Relaxed structures: LiAgO

In LiAgO, every Ag atom was replaced by Na or K. Each began in the structure of LiAgO, and the atoms and the lattice relaxed within its symmetry.

LiAgO (F-43m), relaxed in SOGGA (VASP):
{"group": "F-43m", "cell": {"a": 5.291}, "sites": [["Ag", "4d", 0.25, 0.25, 0.75], ["Li", "4c", 0.25, 0.25, 0.25], ["O", "4a", 0, 0, 0]]}

LiAgO (F-43m), relaxed in LDA (Quantum ESPRESSO):
{"group": "F-43m", "cell": {"a": 5.233}, "sites": [["Ag", "4d", 0.25, 0.25, 0.75], ["Li", "4c", 0.25, 0.25, 0.25], ["O", "4a", 0, 0, 0]]}

LiAgO (F-43m), relaxed in rSCAN (GPAW):
{"group": "F-43m", "cell": {"a": 5.357}, "sites": [["Ag", "4d", 0.25, 0.25, 0.75], ["Li", "4c", 0.25, 0.25, 0.25], ["O", "4a", 0, 0, 0]]}

LiAgO (F-43m), relaxed in HISS (our DFT code):
{"group": "F-43m", "cell": {"a": 5.325}, "sites": [["Ag", "4d", 0.25, 0.25, 0.75], ["Li", "4c", 0.25, 0.25, 0.25], ["O", "4a", 0, 0, 0]]}

LiAgO (F-43m), relaxed in HSE06 (VASP):
{"group": "F-43m", "cell": {"a": 5.345}, "sites": [["Ag", "4d", 0.25, 0.25, 0.75], ["Li", "4c", 0.25, 0.25, 0.25], ["O", "4a", 0, 0, 0]]}

NaLiO (F-43m), unstable to distortion according to a learned potential, relaxed in r2SCAN (our DFT code):
{"group": "F-43m", "cell": {"a": 5.139}, "sites": [["Li", "4c", 0.25, 0.25, 0.25], ["Na", "4d", 0.25, 0.25, 0.75], ["O", "4a", 0, 0, 0]]}

NaLiO (F-43m), unstable to distortion according to a learned potential, relaxed in SOGGA (VASP):
{"group": "F-43m", "cell": {"a": 5.153}, "sites": [["Li", "4c", 0.25, 0.25, 0.25], ["Na", "4d", 0.25, 0.25, 0.75], ["O", "4a", 0, 0, 0]]}

NaLiO (F-43m), unstable to distortion according to a learned potential, relaxed in rSCAN (GPAW):
{"group": "F-43m", "cell": {"a": 5.149}, "sites": [["Li", "4c", 0.25, 0.25, 0.25], ["Na", "4d", 0.25, 0.25, 0.75], ["O", "4a", 0, 0, 0]]}

NaLiO (F-43m), unstable to distortion according to a learned potential, relaxed in HISS (our DFT code):
{"group": "F-43m", "cell": {"a": 5.114}, "sites": [["Li", "4c", 0.25, 0.25, 0.25], ["Na", "4d", 0.25, 0.25, 0.75], ["O", "4a", 0, 0, 0]]}

NaLiO (F-43m), unstable to distortion according to a learned potential, relaxed in HSE06 (VASP):
{"group": "F-43m", "cell": {"a": 5.145}, "sites": [["Li", "4c", 0.25, 0.25, 0.25], ["Na", "4d", 0.25, 0.25, 0.75], ["O", "4a", 0, 0, 0]]}

KLiO (F-43m), unstable to distortion according to a learned potential, relaxed in PBEsol (VASP):
{"group": "F-43m", "cell": {"a": 5.774}, "sites": [["K", "4d", 0.25, 0.25, 0.75], ["Li", "4c", 0.25, 0.25, 0.25], ["O", "4a", 0, 0, 0]]}

KLiO (F-43m), unstable to distortion according to a learned potential, relaxed in SOGGA (VASP):
{"group": "F-43m", "cell": {"a": 5.767}, "sites": [["K", "4d", 0.25, 0.25, 0.75], ["Li", "4c", 0.25, 0.25, 0.25], ["O", "4a", 0, 0, 0]]}

KLiO (F-43m), unstable to distortion according to a learned potential, relaxed in LDA (Quantum ESPRESSO):
{"group": "F-43m", "cell": {"a": 5.659}, "sites": [["K", "4d", 0.25, 0.25, 0.75], ["Li", "4c", 0.25, 0.25, 0.25], ["O", "4a", 0, 0, 0]]}

KLiO (F-43m), unstable to distortion according to a learned potential, relaxed in rSCAN (GPAW):
{"group": "F-43m", "cell": {"a": 5.792}, "sites": [["K", "4d", 0.25, 0.25, 0.75], ["Li", "4c", 0.25, 0.25, 0.25], ["O", "4a", 0, 0, 0]]}

KLiO (F-43m), unstable to distortion according to a learned potential, relaxed in HISS (our DFT code):
{"group": "F-43m", "cell": {"a": 5.761}, "sites": [["K", "4d", 0.25, 0.25, 0.75], ["Li", "4c", 0.25, 0.25, 0.25], ["O", "4a", 0, 0, 0]]}

KLiO (F-43m), unstable to distortion according to a learned potential, relaxed in HSE06 (VASP):
{"group": "F-43m", "cell": {"a": 5.798}, "sites": [["K", "4d", 0.25, 0.25, 0.75], ["Li", "4c", 0.25, 0.25, 0.25], ["O", "4a", 0, 0, 0]]}

KLiO (F-43m), held on the lattice of LiAgO, relaxed in r2SCAN (our DFT code):
{"group": "F-43m", "cell": {"a": 5.343}, "sites": [["K", "4d", 0.25, 0.25, 0.75], ["Li", "4c", 0.25, 0.25, 0.25], ["O", "4a", 0, 0, 0]]}

KLiO (F-43m), held on the lattice of LiAgO, relaxed in PBEsol (VASP):
{"group": "F-43m", "cell": {"a": 5.308}, "sites": [["K", "4d", 0.25, 0.25, 0.75], ["Li", "4c", 0.25, 0.25, 0.25], ["O", "4a", 0, 0, 0]]}

KLiO (F-43m), held on the lattice of LiAgO, relaxed in SOGGA (VASP):
{"group": "F-43m", "cell": {"a": 5.291}, "sites": [["K", "4d", 0.25, 0.25, 0.75], ["Li", "4c", 0.25, 0.25, 0.25], ["O", "4a", 0, 0, 0]]}

KLiO (F-43m), held on the lattice of LiAgO, relaxed in LDA (Quantum ESPRESSO):
{"group": "F-43m", "cell": {"a": 5.233}, "sites": [["K", "4d", 0.25, 0.25, 0.75], ["Li", "4c", 0.25, 0.25, 0.25], ["O", "4a", 0, 0, 0]]}

KLiO (F-43m), held on the lattice of LiAgO, relaxed in rSCAN (GPAW):
{"group": "F-43m", "cell": {"a": 5.357}, "sites": [["K", "4d", 0.25, 0.25, 0.75], ["Li", "4c", 0.25, 0.25, 0.25], ["O", "4a", 0, 0, 0]]}

KLiO (F-43m), held on the lattice of LiAgO, relaxed in HISS (our DFT code):
{"group": "F-43m", "cell": {"a": 5.325}, "sites": [["K", "4d", 0.25, 0.25, 0.75], ["Li", "4c", 0.25, 0.25, 0.25], ["O", "4a", 0, 0, 0]]}

KLiO (F-43m), held on the lattice of LiAgO, relaxed in HSE06 (VASP):
{"group": "F-43m", "cell": {"a": 5.344}, "sites": [["K", "4d", 0.25, 0.25, 0.75], ["Li", "4c", 0.25, 0.25, 0.25], ["O", "4a", 0, 0, 0]]}
